Crystal record: TiTa2VC4 (R3m)

TiTa2VC4 was modelled from ZrNb2SiC4 (R3m; itself made from HfNb2VC4 by substitution) by replacing Nb by Ta, then replacing Zr by Ti, then replacing Si by V.

How was it computed?
VASP relaxed the cell in r2SCAN, with PBE PAW potentials (C, Ti_sv, V_sv, Ta_pv), a 520 eV cutoff, Gaussian smearing of 0.1 eV. A copy was also relaxed with PBEsol (VASP) and the machine-learned potential PET-OMAD-S.

Computing times, on virtual CPUs of a shared Intel Xeon server
Method | k-points | One run
r2SCAN (VASP) | 14×14×14 | 3.7 min on 12 CPUs
PBEsol (VASP) | 14×14×14 | 3.8 min on 4 CPUs
PET-OMAD-S | n/a | under 1 s on 1 CPU
One run is the wall time to compute the 8-atom cell from scratch, at fixed geometry with those k-points, plus any analysis of its bands, orbitals and charges, which differs between methods.

The formation energy's elemental references include diamond-cubic C. The density of states is a broadened average over interpolated bands, and can be 20% or more from the value at the Fermi level itself.

Where are the atoms?
The crystal is trigonal (R3m). Its primitive cell in POSCAR format:
TiTa2VC4
1.0
1.5463 2.6783 0
-1.5463 2.6783 0
0 -1.7856 10.0326
C V Ti Ta
4 1 1 2
Direct
0.1258 0.1258 0.3773
0.3727 0.3727 0.1181
0.623 0.623 0.8688
0.8789 0.8789 0.6366
0.251 0.251 0.7529
0.9969 0.9969 0.9906
0.5032 0.5032 0.5095
0.7487 0.7487 0.2461

What does the calculation predict?
Property | r2SCAN | PBEsol | PET-OMAD-S
Formation energy (eV/atom) | −0.766 | −0.691 | −0.721
Volume per atom (Å³) | 10.39 | 10.18 | 10.14
Bulk modulus (GPa) | n/a | n/a | 285
Density of states at E_F (states/eV per atom) | 0.37 | 0.38 | n/a

It has no band gap in r2SCAN, and the states at the Fermi level are mainly V d and Ta d.

What is known of its stability?
At 0 K, PET-OMAD-S finds no imaginary vibration in a supercell of 32 atoms.